Relaxed structures: MnFePdNi

Shear strain was applied to MnFePdNi between [100] and [001]. The strain is the decrease of the right angle between them, in hundredths of a radian. Only the atoms relaxed in the strained cells.

MnFePdNi (P4mm), +1.12% shear strain between [100] and [001], spin-polarized, relaxed in PBEsol (VASP):
{"group": "Pm", "cell": {"a": 2.67, "b": 2.67, "c": 7.002, "beta": 90.64}, "sites": [["Fe", "1a", 0.0002, 0, 0.4819], ["Mn", "1a", 0.9996, 0, 0.0186], ["Ni", "1b", 0.4992, 0.5, 0.2543], ["Pd", "1b", 0.501, 0.5, 0.7452]]}

MnFePdNi (P4mm), +2.25% shear strain between [100] and [001], spin-polarized, relaxed in PBEsol (VASP):
{"group": "Pm", "cell": {"a": 2.67, "b": 2.67, "c": 7.003, "beta": 91.29}, "sites": [["Fe", "1a", 0.0004, 0, 0.4819], ["Mn", "1a", 0.9991, 0, 0.0186], ["Ni", "1b", 0.4984, 0.5, 0.2543], ["Pd", "1b", 0.502, 0.5, 0.7452]]}

MnFePdNi (P4mm), +3.38% shear strain between [100] and [001], spin-polarized, relaxed in PBEsol (VASP):
{"group": "Pm", "cell": {"a": 2.67, "b": 2.67, "c": 7.003, "beta": 91.94}, "sites": [["Fe", "1a", 0.0007, 0, 0.4818], ["Mn", "1a", 0.9986, 0, 0.0186], ["Ni", "1b", 0.4976, 0.5, 0.2544], ["Pd", "1b", 0.5031, 0.5, 0.7452]]}
